Relaxed structures: MgCu4P2

A uniaxial stress strained MgCu4P2 along [11-20]. Positive strain is tensile. Indices refer to the conventional cell of the ordered crystal (R-3m). The atoms and the rest of the lattice relaxed, so that the only stress is the imposed one.

MgCu4P2 (R-3m), unstable to distortion according to a learned potential, relaxed in PBEsol (VASP):
{"group": "R-3m", "cell": {"a": 3.955, "c": 20.802}, "sites": [["Cu", "6c", 0, 0, 0.143], ["Cu", "6c", 0, 0, 0.4234], ["Mg", "3a", 0, 0, 0], ["P", "6c", 0, 0, 0.2553]]}

MgCu4P2 (R-3m), -2% uniaxial strain along [11-20], relaxed in r2SCAN (VASP):
{"group": "C2/m", "cell": {"a": 6.984, "b": 3.886, "c": 7.31, "beta": 106.04}, "sites": [["Cu", "4i", 0.0793, 0.5, 0.7326], ["Cu", "4i", 0.1434, 0, 0.4309], ["Mg", "2a", 0, 0, 0], ["P", "4i", 0.2375, 0.5, 0.2349]]}

MgCu4P2 (R-3m), -2% uniaxial strain along [11-20], relaxed in PBEsol (VASP):
{"group": "C2/m", "cell": {"a": 6.984, "b": 3.876, "c": 7.214, "beta": 105.99}, "sites": [["Cu", "4i", 0.0781, 0.5, 0.7281], ["Cu", "4i", 0.1426, 0, 0.4296], ["Mg", "2a", 0, 0, 0], ["P", "4i", 0.2368, 0.5, 0.2338]]}

MgCu4P2 (R-3m), -1% uniaxial strain along [11-20], relaxed in r2SCAN (VASP):
{"group": "C2/m", "cell": {"a": 6.92, "b": 3.925, "c": 7.35, "beta": 107.26}, "sites": [["Cu", "4i", 0.0789, 0.5, 0.7337], ["Cu", "4i", 0.1432, 0, 0.4304], ["Mg", "2a", 0, 0, 0], ["P", "4i", 0.2414, 0.5, 0.2351]]}

MgCu4P2 (R-3m), -1% uniaxial strain along [11-20], relaxed in PBEsol (VASP):
{"group": "C2/m", "cell": {"a": 6.901, "b": 3.915, "c": 7.28, "beta": 107.55}, "sites": [["Cu", "4i", 0.0778, 0.5, 0.73], ["Cu", "4i", 0.1425, 0, 0.429], ["Mg", "2a", 0, 0, 0], ["P", "4i", 0.2412, 0.5, 0.2342]]}

MgCu4P2 (R-3m), +1% uniaxial strain along [11-20], relaxed in r2SCAN (VASP):
{"group": "C2/m", "cell": {"a": 6.824, "b": 4.005, "c": 7.398, "beta": 108.87}, "sites": [["Cu", "4i", 0.0768, 0.5, 0.7333], ["Cu", "4i", 0.1437, 0, 0.4303], ["Mg", "2a", 0, 0, 0], ["P", "4i", 0.2483, 0.5, 0.235]]}

MgCu4P2 (R-3m), +1% uniaxial strain along [11-20], relaxed in PBEsol (VASP):
{"group": "C2/m", "cell": {"a": 6.808, "b": 3.994, "c": 7.314, "beta": 108.93}, "sites": [["Cu", "4i", 0.0753, 0.5, 0.7292], ["Cu", "4i", 0.1434, 0, 0.4288], ["Mg", "2a", 0, 0, 0], ["P", "4i", 0.2478, 0.5, 0.2339]]}

MgCu4P2 (R-3m), +2% uniaxial strain along [11-20], relaxed in r2SCAN (VASP):
{"group": "C2/m", "cell": {"a": 6.791, "b": 4.044, "c": 7.4, "beta": 109.28}, "sites": [["Cu", "4i", 0.0754, 0.5, 0.7323], ["Cu", "4i", 0.1442, 0, 0.4303], ["Mg", "2a", 0, 0, 0], ["P", "4i", 0.2491, 0, 0.7654]]}

MgCu4P2 (R-3m), +2% uniaxial strain along [11-20], relaxed in PBEsol (VASP):
{"group": "C2/m", "cell": {"a": 6.774, "b": 4.034, "c": 7.32, "beta": 109.51}, "sites": [["Cu", "4i", 0.0739, 0.5, 0.728], ["Cu", "4i", 0.1439, 0, 0.4289], ["Mg", "2a", 0, 0, 0], ["P", "4i", 0.2498, 0, 0.7666]]}

MgCu4P2 (R-3m), +2% uniaxial strain along [11-20], other dimensions held, relaxed in r2SCAN (VASP):
{"group": "C2/m", "cell": {"a": 6.867, "b": 4.044, "c": 7.376, "beta": 108.08}, "sites": [["Cu", "4i", 0.0752, 0.5, 0.7329], ["Cu", "4i", 0.1445, 0, 0.4303], ["Mg", "2a", 0, 0, 0], ["P", "4i", 0.2496, 0, 0.7642]]}

MgCu4P2 (R-3m), +2% uniaxial strain along [11-20], other dimensions held, relaxed in PBEsol (VASP):
{"group": "C2/m", "cell": {"a": 6.85, "b": 4.034, "c": 7.3, "beta": 108.23}, "sites": [["Cu", "4i", 0.0736, 0.5, 0.728], ["Cu", "4i", 0.144, 0, 0.429], ["Mg", "2a", 0, 0, 0], ["P", "4i", 0.2498, 0.5, 0.2347]]}
